Pt2Fe5Pd3 (P2/m)

This crystal was modelled from Mn2Fe5Ni3 (P2/m; itself made from NiFe by substitution) by replacing Ni by Pd, then replacing Mn by Pt.

Structure relaxed by PBEsol in our DFT code. Relaxed separately: the hybrid HSE06 (our DFT code) and the machine-learned potential SevenNet-l3i5.

Computing times, on virtual CPUs of a shared AMD EPYC server
Method | k-points | One run
PBEsol (our DFT code) | 7×11×3 | 2.4 min on 1 CPU
r2SCAN (VASP) | 7×11×3 | not given
TM (VASP) | 7×11×3 | not given
HSE06 (our DFT code) | 7×10×3 | 2.3 min on 12 CPUs
SevenNet-l3i5 | n/a | under 1 s on 1 CPU
PBEsol+DMFT (w2dynamics) | 14×8×4 | not given
One run is the wall time to compute the 10-atom cell from scratch, at fixed geometry with those k-points, plus any analysis of its bands, orbitals and charges, which differs between methods. DMFT's k-points and times are for primitive cells, which can have fewer atoms, and one run covers its bands and all the iterations of its loop.

A machine-learned potential finds that this structure, once disturbed, distorts and gains at least 7 meV per atom. HSE06 tends to make a metal's bands too wide and its moments too large, so a GGA is often nearer to measurement. The density of states is a broadened average over interpolated bands, and can be 20% or more from the value at the Fermi level itself. Bulk Pt2Fe5Pd3 was computed with parallel spins. At its relaxed geometry under PBEsol, the lower of two antiparallel starts ends about 55 meV per magnetic atom higher, and no other order was tried. A review of the runs doubts the density of states from HSE06 (our DFT code), as the run may have ended in a false, metastable or unconverged electronic or spin state.

The crystal is monoclinic (P2/m). Its primitive cell in POSCAR format:
Pt2Fe5Pd3
1.0
4.5821 0 0.0204
0 2.6694 0
-1.4169 0 10.8484
Pt Fe Pd
2 5 3
Direct
0.8007 0.5 0.3981
0.1993 0.5 0.6019
0.6979 0 0.5992
0.1005 0 0.8004
0.5 0 0
0.8995 0 0.1996
0.3021 0 0.4008
0.6016 0.5 0.8014
0 0.5 0
0.3984 0.5 0.1986

Property | PBEsol | HSE06 | SevenNet-l3i5
Formation energy (eV/atom) | −0.101 | −0.451 | −0.188
Spin moment per atom (μB) | 1.61 | 1.86 | n/a
Volume per atom (Å³) | 13.28 | 14.28 | 13.95
Bulk modulus (GPa) | n/a | n/a | 162
Density of states at E_F (states/eV per atom) | 0.64 | 0.28 | n/a

It has no band gap in PBEsol, and the states at the Fermi level are mainly Fe d. It has none in HSE06 either. The hybrid HISS in our DFT code has no result, as its relaxation didn't settle in 14 steps. Dynamical mean-field theory (PBEsol+DMFT in w2dynamics; U = 6.6 eV and J = 0.82 eV on Fe d; U = 5.1 eV and J = 0.7 eV on Pd d) describes the paramagnet at 600 K. Such results depend on U and J. The paramagnet is a bad metal, in which d electrons of Fe scatter too strongly to form quasiparticles, so it has no mass enhancement. It has unscreened d moments of up to 2.7 μB.

At 0 K, SevenNet-l3i5 finds a vibration that is very soft or unstable.